Orthorhombic Sn4S2SeTe from first principles

Sn4S2SeTe was modelled from Pb4S2SeTe (Pmmm; itself made from Pb2STe by substitution) by replacing Pb by Sn.

r2SCAN: meta-GGA DFT (VASP), gave the structure
PBEsol: plane-wave DFT (VASP), relaxed for itself
SevenNet-0: machine-learned potential, relaxed for itself

Computing times, on virtual CPUs of a shared server
Method | k-points | One run
r2SCAN (VASP) | 9×6×4 | 3.3 min on 4 CPUs
PBEsol (VASP) | 9×6×4 | 4.7 min on 1 CPU
SevenNet-0 | n/a | under 1 s on 1 CPU
One run is the wall time to compute the 8-atom cell from scratch, at fixed geometry with those k-points, plus any analysis of its bands, orbitals and charges, which differs between methods.

A machine-learned potential finds that this structure, once disturbed, distorts and gains at least 32 meV per atom. The formation energy's elemental references include the S8 molecule.

The crystal is orthorhombic (Pmmm). Its primitive cell in JSON:
{"lattice_angstrom": [[4.2532, 0.0, 0.0], [0.0, 6.0364, 0.0], [0.0, 0.0, 8.5049]], "species": ["S", "S", "Se", "Te", "Sn", "Sn", "Sn", "Sn"], "fractional": [[0.0, 0.5, 0.7518], [0.0, 0.5, 0.2482], [0.5, 0.0, 0.0], [0.5, 0.0, 0.5], [0.0, 0.0, 0.7624], [0.5, 0.5, 0.0], [0.0, 0.0, 0.2376], [0.5, 0.5, 0.5]]}

At 0 K, SevenNet-0 finds it unstable, with imaginary vibration at the zone centre (down to 131i cm⁻¹).

Formation energy (eV/atom): r2SCAN gives −0.312, PBEsol gives −0.360, SevenNet-0 gives −0.342
Volume per atom (Å³): r2SCAN gives 27.29, PBEsol gives 26.33, SevenNet-0 gives 27.66

It has no band gap in r2SCAN.